Triclinic RbCr8O16 from first principles

The starting structure is that of KMn8O16 (P-1), with Mn replaced by Cr, and K replaced by Rb.

Method
VASP relaxed the atoms and the lattice in PBE+U, with PBE PAW potentials (O, Cr_pv, Rb_sv), a 520 eV cutoff, Gaussian smearing of 0.05 eV, U = 3.7 eV on Cr d and 4×3×3 k-points along the computed cell's own vectors. r2SCAN was run once at that geometry, with no U, from the same starting spins. Its potential for Cr has the 3p shell in the core. The spins are collinear and spin–orbit coupling is left out, so no moment has an orbital part. An atom's moment is the part within a sphere round it, so the atoms' moments needn't add up to the cell's. In a test, such moments on V to Ni lay typically 0.2 to 0.4 μB from measured ordered moments. In a test, a search of spin orders like the one below ended with antiparallel spins for three in four known antiferromagnets, and with parallel ones for seven in eight ferromagnets.

Computing times, on virtual CPUs of a shared Intel Xeon server
Method | k-points | Work | Runs | Total CPU time
PBE+U (VASP) | 4×3×3 | 1 cell of 25 atoms, relaxed | 9 | 7.8 h
r2SCAN (VASP) | 4×3×3 | 1 cell of 25 atoms, fixed geometry | 1 | 82 min
A total includes any relaxation, mostly from another method's geometry, and further runs for band edges, spin states, other properties or references, whose cells and meshes can differ.

In a metal, r2SCAN tends to overstate moments. The PBE+U formation energy is against the pure elements, each relaxed by the same method but with no U on Cr. It includes the fitted corrections of Wang et al. (2021) that the Materials Project uses: −0.687 eV for each O and −1.999 eV for each Cr. In a test on known compounds, such values lay typically 0.05 eV per atom from measured enthalpies, and over 0.18 in one case of ten. It doesn't show whether the crystal is stable against other compounds.

Structure
The crystal is triclinic, P-1 (No. 2), with a = 5.966 Å, b = 7.226 Å, c = 7.228 Å, α = 87.5°, β = 78.1°, γ = 78.1°. These and the sites are of the conventional cell, and the computed one has 25 atoms.

Element | Site | Position | Spin moment in PBE+U (μB) | Spin moment in r2SCAN (μB)
O | 2i | 0.3279, 0.0493, 0.6340 | −0.12 | −0.06
O | 2i | 0.1695, 0.9508, 0.3655 | −0.12 | −0.07
O | 2i | 0.6475, 0.3660, 0.0492 | −0.12 | −0.06
O | 2i | 0.1449, 0.3653, 0.0499 | −0.12 | −0.07
O | 2i | 0.0181, 0.6281, 0.3004 | −0.21 | −0.19
O | 2i | 0.5181, 0.6259, 0.3006 | −0.23 | −0.20
O | 2i | 0.3314, 0.3011, 0.3743 | −0.23 | −0.20
O | 2i | 0.1685, 0.6992, 0.6276 | −0.21 | −0.19
Cr | 2i | 0.5766, 0.1829, 0.5104 | 2.50 | 2.39
Cr | 2i | 0.0778, 0.1837, 0.5069 | 2.43 | 2.35
Cr | 2i | 0.1697, 0.5068, 0.8166 | 2.45 | 2.36
Cr | 2i | 0.3322, 0.4897, 0.1831 | 2.48 | 2.38
Rb | 1a | 0, 0, 0 | 0.00 | 0.00

Results
Net spin moment of the 25-atom cell: PBE+U gives 17.00 μB, r2SCAN gives 17.00 μB
Formation energy: PBE+U gives −2.095 eV/atom
Volume: PBE+U gives 11.93 Å³ per atom

In PBE+U the state given has parallel spins, and no gap or one of under 0.1 eV. Its spins started with sizes of 4 μB on Cr. The crystal was first relaxed from a start with parallel spins, and two other patterns of signs were then tried at that geometry. The first state is the one given. The nearest other had antiparallel spins that cancel, and lay 110 meV per atom of Cr above it. An order that wasn't tried may lie lower. The relaxation kept the symmetry of the atoms and their starting spins. Any distortions of under 0.02 Å were then averaged out.